Relaxed structures: Ga2S2Te

Films of Ga2S2Te with (010) faces were cut to different thicknesses. Each has the bulk's composition, and bare surfaces. Indices refer to the conventional cell of the ordered crystal (Cc). The in-plane lattice was held at the bulk's, and all atoms relaxed.

Ga2S2Te (Cc), relaxed in PBEsol:
{"group": "Cc", "cell": {"a": 11.418, "b": 6.928, "c": 7.439, "beta": 121.3}, "sites": [["Ga", "4a", 0.3311, 0.1141, 0.9901], ["Ga", "4a", 0.4993, 0.4481, 0.5017], ["S", "4a", 0.134, 0.0694, 0.3709], ["S", "4a", 0.2968, 0.4071, 0.8489], ["Te", "4a", 0.4899, 0.0834, 0.3973]]}

Ga2S2Te (Cc), relaxed in r2SCAN+D4:
{"group": "Cc", "cell": {"a": 11.492, "b": 6.947, "c": 7.455, "beta": 121.27}, "sites": [["Ga", "4a", 0.3309, 0.1142, 0.9905], ["Ga", "4a", 0.4999, 0.449, 0.5022], ["S", "4a", 0.1337, 0.0654, 0.3699], ["S", "4a", 0.3002, 0.4051, 0.8499], ["Te", "4a", 0.4864, 0.0855, 0.3963]]}

The (010) surface of Ga2S2Te (Cc), 6.9 Å film, relaxed in HSE06:
20
Lattice="10.0299 0.0588 0 -1.1115 7.41 0 0 0 18.0451" pbc="T T F"
Te -0.369 7.018 5.442
S 3.779 1.613 6.939
S 6.431 4.5 7.039
S 2.902 5.188 7.149
Ga 1.387 1.3 7.254
Ga 0.606 5.538 7.28
Te 9.523 3.213 7.515
Ga 3.652 7.161 7.739
Ga 4.779 3.54 7.891
S 5.513 7.251 8.954
S 0.498 7.222 9.091
Ga -0.236 3.511 10.154
Ga 8.667 7.19 10.306
Te 4.508 3.183 10.53
Ga 6.402 1.329 10.791
Ga 5.621 5.567 10.765
S 7.917 5.217 10.896
S 1.416 4.47 11.006
S 8.794 1.642 11.106
Te 4.646 7.048 12.603

The (010) surface of Ga2S2Te (Cc), 6.9 Å film, relaxed in PBEsol:
20
Lattice="9.8724 0.0002 0 -1.1369 7.3521 0 0 0 18.0451" pbc="T T F"
Te -0.436 6.951 5.466
S 3.747 1.578 6.908
S 2.847 5.087 7.124
S 6.393 4.463 7.175
Ga 1.34 1.308 7.277
Ga 0.536 5.478 7.304
Te 9.236 3.116 7.502
Ga 3.564 7.072 7.751
Ga 4.665 3.499 7.934
S 5.445 7.145 8.946
S 0.508 7.145 9.099
Ga -0.271 3.499 10.111
Ga 8.501 7.072 10.294
Te 4.3 3.116 10.544
Ga 5.472 5.478 10.741
Ga 6.276 1.308 10.768
S 1.457 4.462 10.87
S 7.783 5.087 10.921
S 8.684 1.578 11.137
Te 4.5 6.951 12.579

The (010) surface of Ga2S2Te (Cc), 6.9 Å film, relaxed in r2SCAN:
20
Lattice="10.0063 0.0404 0 -1.1224 7.3973 0 0 0 18.0451" pbc="T T F"
Te -0.428 6.998 5.486
S 3.776 1.601 6.921
S 6.42 4.471 7.03
S 2.884 5.171 7.165
Ga 1.39 1.296 7.28
Ga 0.586 5.531 7.311
Te 9.488 3.181 7.527
Ga 3.639 7.146 7.735
Ga 4.759 3.527 7.885
S 5.517 7.236 8.917
S 0.514 7.216 9.128
Ga -0.245 3.507 10.16
Ga 8.643 7.167 10.31
Te 4.484 3.161 10.518
Ga 5.589 5.551 10.734
Ga 6.393 1.316 10.765
S 7.887 5.191 10.88
S 1.417 4.451 11.015
S 8.779 1.622 11.124
Te 4.575 7.018 12.559

The (010) surface of Ga2S2Te (Cc), 10.4 Å film, relaxed in HSE06:
30
Lattice="10.0299 0.0588 0 -1.1115 7.41 0 0 0 21.5089" pbc="T T F"
Te -0.701 6.975 5.987
S 6.404 4.42 6.369
S 3.581 1.773 6.795
S 2.921 5.397 7.192
Ga 3.79 7.422 7.293
Ga 4.853 3.711 7.537
Ga 1.44 1.253 7.596
Ga 0.677 5.66 7.664
S 6.958 0.364 7.919
Te -0.269 3.219 8.009
S 0.668 7.273 9.528
Ga 6.449 1.13 9.943
Te 4.648 3.024 10.118
S 7.847 5.164 10.332
Ga 9.431 3.433 10.604
Ga 8.875 7.138 10.905
S 8.403 1.459 11.177
Te 4.092 6.729 11.391
Ga 5.893 4.835 11.566
S 1.224 3.568 11.981
Te -0.824 6.924 13.5
S 6.402 4.069 13.59
Ga 1.233 1.955 13.845
Ga 0.884 4.958 13.913
Ga 4.297 7.416 13.972
Ga 4.346 3.717 14.216
S 3.477 1.692 14.317
S 3.025 5.478 14.714
S 6.96 0.715 15.14
Te -0.146 3.27 15.522

The (010) surface of Ga2S2Te (Cc), 10.4 Å film, relaxed in PBEsol:
30
Lattice="9.8724 0.0002 0 -1.1369 7.3521 0 0 0 21.5089" pbc="T T F"
Te -0.807 6.891 6.1
S 6.395 4.394 6.607
S 3.544 1.742 6.817
S 2.858 5.311 7.226
Ga 3.728 7.341 7.36
Ga 1.415 1.238 7.668
Ga 4.748 3.669 7.657
Ga 0.615 5.604 7.761
S 6.937 0.344 7.945
Te -0.362 3.158 7.986
S 0.661 7.223 9.605
Ga 6.334 1.086 9.957
Te 4.474 2.913 10.196
S 7.654 5.086 10.242
Ga 9.232 3.355 10.582
Ga 8.664 7.031 10.927
S 8.223 1.41 11.266
Te 3.906 6.589 11.313
Ga 5.766 4.763 11.551
S 1.23 3.547 11.903
Te -0.93 6.834 13.523
S 6.368 4.02 13.564
Ga 1.183 1.927 13.748
Ga 0.846 4.914 13.84
Ga 4.18 7.345 13.852
Ga 4.297 3.665 14.149
S 3.427 1.635 14.283
S 2.976 5.418 14.692
S 6.963 0.718 14.902
Te -0.238 3.215 15.409

The (010) surface of Ga2S2Te (Cc), 10.4 Å film, relaxed in r2SCAN:
30
Lattice="10.0063 0.0404 0 -1.1224 7.3973 0 0 0 21.5089" pbc="T T F"
Te -0.726 6.948 6.023
S 6.396 4.404 6.438
S 3.581 1.759 6.808
S 2.912 5.381 7.226
Ga 3.785 7.404 7.319
Ga 1.444 1.241 7.622
Ga 4.822 3.702 7.579
Ga 0.664 5.648 7.702
S 6.965 0.362 7.929
Te -0.279 3.2 7.996
S 0.66 7.267 9.567
Ga 6.43 1.119 9.95
Te 4.606 2.991 10.147
S 7.803 5.151 10.307
Ga 9.385 3.416 10.59
Ga 8.824 7.115 10.918
S 8.364 1.452 11.202
Te 4.045 6.69 11.362
Ga 5.868 4.817 11.559
S 1.221 3.568 11.942
Te -0.841 6.898 13.512
S 6.404 4.061 13.58
Ga 1.225 1.95 13.806
Ga 0.883 4.94 13.887
Ga 4.261 7.4 13.93
Ga 4.346 3.705 14.19
S 3.473 1.682 14.283
S 3.02 5.457 14.701
S 6.958 0.705 15.071
Te -0.165 3.249 15.486

The (010) surface of Ga2S2Te (Cc), 13.9 Å film, relaxed in HSE06:
40
Lattice="10.0299 0.0588 0 -1.1115 7.41 0 0 0 24.9727" pbc="T T F"
Te -0.581 7.063 5.789
S 6.446 4.47 6.512
S 3.611 1.815 6.835
S 2.926 5.416 7.237
Ga 4.885 0.037 7.381
Ga 1.395 1.329 7.511
Ga 0.649 5.688 7.533
Ga 4.856 3.729 7.613
Te -0.403 3.26 7.703
S 6.945 0.319 8.046
S 0.609 7.313 9.402
Ga 6.53 1.205 10.038
Te 4.651 2.998 10.2
Ga 9.428 3.601 10.297
S 7.766 5.267 10.316
Ga 8.889 7.224 10.862
S 8.522 1.632 11.143
S 1.352 4.009 11.248
Te 4.254 6.751 11.547
Ga 5.932 4.755 11.66
Ga 0.917 4.725 13.313
Te -0.761 6.721 13.426
S 6.366 4.038 13.725
S 3.507 1.602 13.83
Ga 3.874 7.195 14.111
Ga 4.413 3.572 14.676
S 2.751 5.238 14.656
Te -0.364 2.969 14.772
Ga 1.515 1.175 14.934
S 5.624 7.342 15.571
S 1.93 0.289 16.927
Te 4.612 3.289 17.27
Ga -0.159 3.699 17.36
Ga 5.664 5.717 17.44
Ga 6.41 1.359 17.462
Ga 9.9 0.067 17.591
S 7.941 5.445 17.735
S 8.626 1.844 18.137
S 1.431 4.441 18.461
Te 4.434 7.092 19.184

The (010) surface of Ga2S2Te (Cc), 13.9 Å film, relaxed in PBEsol:
40
Lattice="9.8724 0.0002 0 -1.1369 7.3521 0 0 0 24.9727" pbc="T T F"
Te -0.625 7.002 5.889
S 6.461 4.434 6.783
S 3.585 1.793 6.899
S 2.879 5.324 7.317
Ga 4.848 0.016 7.472
Ga 1.361 1.337 7.622
Ga 0.585 5.628 7.645
Te 9.348 3.207 7.704
Ga 4.777 3.682 7.777
S 6.926 0.305 8.092
S 0.604 7.246 9.495
Ga 6.428 1.144 10.091
Te 4.49 2.874 10.313
Ga 9.217 3.523 10.293
S 7.549 5.183 10.298
Ga 8.694 7.1 10.917
S 1.326 4.046 11.162
S 8.373 1.582 11.251
Te 4.075 6.607 11.502
Ga 5.796 4.658 11.718
Ga 0.859 4.658 13.255
Te -0.861 6.606 13.47
S 3.437 1.582 13.721
S 6.262 4.046 13.81
Ga 3.758 7.1 14.056
Te 9.426 2.874 14.66
Ga 4.281 3.523 14.68
S 2.613 5.183 14.675
Ga 1.491 1.144 14.882
S 5.54 7.246 15.478
S 1.99 0.305 16.881
Ga -0.159 3.682 17.196
Te 4.412 3.207 17.268
Ga 5.521 5.628 17.328
Ga 6.297 1.337 17.351
Ga 9.784 0.016 17.5
S 7.815 5.324 17.656
S 8.521 1.793 18.074
S 1.525 4.434 18.19
Te 4.311 7.002 19.084

The (010) surface of Ga2S2Te (Cc), 13.9 Å film, relaxed in r2SCAN:
40
Lattice="10.0063 0.0404 0 -1.1224 7.3973 0 0 0 24.9727" pbc="T T F"
Te -0.613 7.039 5.844
S 6.433 4.455 6.562
S 3.613 1.801 6.852
S 2.916 5.399 7.284
Ga 4.892 0.031 7.409
Ga 1.401 1.322 7.552
Ga 0.636 5.679 7.586
Te -0.41 3.244 7.712
Ga 4.834 3.717 7.653
S 6.955 0.319 8.052
S 0.611 7.309 9.454
Ga 6.516 1.188 10.047
Te 4.619 2.965 10.225
Ga 9.387 3.579 10.303
S 7.727 5.248 10.313
Ga 8.847 7.199 10.887
S 8.489 1.62 11.173
S 1.34 4.005 11.24
Te 4.213 6.712 11.524
Ga 5.906 4.731 11.665
Ga 0.903 4.71 13.307
Te -0.79 6.692 13.448
S 6.343 4.025 13.732
S 3.486 1.6 13.799
Ga 3.844 7.179 14.085
Te -0.384 2.945 14.748
Ga 4.384 3.559 14.669
S 2.724 5.228 14.66
Ga 1.513 1.168 14.926
S 5.614 7.33 15.518
S 1.952 0.299 16.92
Te 4.593 3.264 17.261
Ga -0.169 3.697 17.319
Ga 6.404 1.342 17.42
Ga 5.639 5.699 17.387
Ga 9.895 0.051 17.564
S 7.919 5.419 17.689
S 8.616 1.821 18.121
S 1.43 4.435 18.411
Te 4.39 7.059 19.129

The (010) surface of Ga2S2Te (Cc), 13.9 Å film, relaxed in r2SCAN+D4:
40
Lattice="9.9343 0.0168 0 -1.1317 7.3692 0 0 0 24.9727" pbc="T T F"
Te -0.642 7.003 5.912
S 6.409 4.444 6.643
S 3.596 1.784 6.878
Ga 4.881 0.022 7.442
S 2.891 5.365 7.356
Ga 1.394 1.319 7.608
Te -0.433 3.219 7.737
Ga 4.799 3.689 7.709
Ga 0.611 5.653 7.653
S 6.944 0.334 8.071
S 0.606 7.29 9.513
Ga 6.465 1.16 10.072
Te 4.554 2.914 10.26
Ga 9.297 3.541 10.319
S 7.645 5.214 10.312
Ga 8.759 7.153 10.922
S 8.413 1.597 11.225
S 1.327 3.999 11.232
Te 4.136 6.647 11.502
Ga 5.844 4.688 11.673
Ga 0.877 4.68 13.299
Te -0.831 6.638 13.471
S 3.446 1.589 13.748
S 6.294 4.008 13.741
Ga 3.791 7.144 14.051
Te -0.413 2.905 14.713
Ga 4.33 3.532 14.653
S 2.678 5.205 14.66
Ga 1.498 1.152 14.9
S 5.574 7.298 15.46
S 1.976 0.326 16.901
Te 4.534 3.227 17.236
Ga -0.168 3.681 17.264
Ga 5.578 5.661 17.32
Ga 6.361 1.327 17.365
Ga 9.848 0.031 17.53
S 7.858 5.373 17.617
S 8.563 1.792 18.095
S 1.441 4.436 18.33
Te 4.325 7.012 19.061
